Relaxed structures: BaSrTa2O6

In BaSrTa2O6, every Sr atom was replaced by Ca or Pb. Each began in the structure of BaSrTa2O6, and the atoms and the lattice relaxed within its symmetry.

BaSrTa2O6 (P4/mmm), relaxed in mBEEF (VASP):
{"group": "P4/mmm", "cell": {"a": 4.06, "c": 8.118}, "sites": [["Ba", "1c", 0.5, 0.5, 0], ["O", "1a", 0, 0, 0], ["O", "1b", 0, 0, 0.5], ["O", "4i", 0, 0.5, 0.2567], ["Sr", "1d", 0.5, 0.5, 0.5], ["Ta", "2g", 0, 0, 0.2534]]}

BaCaTa2O6 (P4/mmm), relaxed in mBEEF (VASP):
{"group": "P4/mmm", "cell": {"a": 4.039, "c": 8.075}, "sites": [["Ba", "1c", 0.5, 0.5, 0], ["Ca", "1d", 0.5, 0.5, 0.5], ["O", "1a", 0, 0, 0], ["O", "1b", 0, 0, 0.5], ["O", "4i", 0, 0.5, 0.2614], ["Ta", "2g", 0, 0, 0.2564]]}

BaPbTa2O6 (P4/mmm), relaxed in mBEEF (VASP):
{"group": "P4/mmm", "cell": {"a": 4.064, "c": 8.157}, "sites": [["Ba", "1c", 0.5, 0.5, 0], ["O", "1a", 0, 0, 0], ["O", "1b", 0, 0, 0.5], ["O", "4i", 0, 0.5, 0.2498], ["Pb", "1d", 0.5, 0.5, 0.5], ["Ta", "2g", 0, 0, 0.251]]}

BaCaTa2O6 (P4/mmm), held on the lattice of BaSrTa2O6, relaxed in r2SCAN (VASP):
{"group": "P4/mmm", "cell": {"a": 4.067, "c": 8.131}, "sites": [["Ba", "1c", 0.5, 0.5, 0], ["Ca", "1d", 0.5, 0.5, 0.5], ["O", "1a", 0, 0, 0], ["O", "1b", 0, 0, 0.5], ["O", "4i", 0, 0.5, 0.2607], ["Ta", "2g", 0, 0, 0.2559]]}

BaCaTa2O6 (P4/mmm), held on the lattice of BaSrTa2O6, relaxed in PBEsol (Quantum ESPRESSO):
{"group": "P4/mmm", "cell": {"a": 4.048, "c": 8.092}, "sites": [["Ba", "1c", 0.5, 0.5, 0], ["Ca", "1d", 0.5, 0.5, 0.5], ["O", "1a", 0, 0, 0], ["O", "1b", 0, 0, 0.5], ["O", "4i", 0, 0.5, 0.2602], ["Ta", "2g", 0, 0, 0.2552]]}

BaCaTa2O6 (P4/mmm), held on the lattice of BaSrTa2O6, relaxed in mBEEF (VASP):
{"group": "P4/mmm", "cell": {"a": 4.06, "c": 8.118}, "sites": [["Ba", "1c", 0.5, 0.5, 0], ["Ca", "1d", 0.5, 0.5, 0.5], ["O", "1a", 0, 0, 0], ["O", "1b", 0, 0, 0.5], ["O", "4i", 0, 0.5, 0.2615], ["Ta", "2g", 0, 0, 0.2567]]}
